Hexagonal Hf3Zr3RuBi2 from first principles

Hf3Zr3RuBi2 was modelled from Hf3Zr3FeBi2 (P-62m) by replacing Fe by Ru.

VASP relaxed the cell in r2SCAN, with PBE PAW potentials (Zr_sv, Ru_pv, Hf_pv, Bi_d), a 450 eV cutoff, Gaussian smearing of 0.1 eV. That geometry also served for the hybrid HSE06 (VASP). A copy was also relaxed with PBEsol (GPAW) and the machine-learned potential SevenNet-l3i5.

Computing times, on virtual CPUs of a shared Intel Xeon server
Method | k-points | One run
r2SCAN (VASP) | 5×5×9 | not given
r2SCAN (GPAW) | 5×5×9 | 15 min on 8 CPUs
PBEsol (GPAW) | 5×5×9 | 3.5 min on 4 CPUs
MGGAC (VASP) | 5×5×9 | not given
TPSS (VASP) | 5×5×9 | not given
HSE06 (VASP) | 6×6×8 | not given
SevenNet-l3i5 | n/a | under 1 s on 1 CPU
One run is the wall time to compute the 9-atom cell from scratch, at fixed geometry with those k-points, plus any analysis of its bands, orbitals and charges, which differs between methods. HSE06 (VASP) takes its exact exchange from every second k-point along each axis.

HSE06 tends to make a metal's bands too wide and its moments too large, so a GGA is often nearer to measurement. The density of states is a broadened average over interpolated bands, and can be 20% or more from the value at the Fermi level itself.

data_Hf3Zr3RuBi2
_symmetry_space_group_name_H-M 'P-62m'
_symmetry_Int_Tables_number 189
_cell_length_a 7.926
_cell_length_b 7.926
_cell_length_c 3.668
_cell_angle_alpha 90
_cell_angle_beta 90
_cell_angle_gamma 120
loop_
_atom_site_label
_atom_site_fract_x
_atom_site_fract_y
_atom_site_fract_z
Ru1 0 0 0.5
Zr1 0 0.6041 0.5
Hf1 0 0.2403 0
Bi1 0.3333 0.6667 0

At 0 K, SevenNet-l3i5 finds it unstable, with imaginary vibration in a supercell of 18 atoms (down to 36i cm⁻¹).

Formation energy (eV/atom): r2SCAN gives −0.428, PBEsol gives −0.411, SevenNet-l3i5 gives −0.372
Volume per atom (Å³): r2SCAN gives 22.17, PBEsol gives 21.59, SevenNet-l3i5 gives 22.49
Bulk modulus (GPa): SevenNet-l3i5 gives 107
Density of states at E_F (states/eV per atom): r2SCAN gives 0.87, HSE06 gives 0.55, PBEsol gives 0.94

It has no band gap in r2SCAN, and the states at the Fermi level are mainly Hf d and Zr d. It has none in HSE06 either.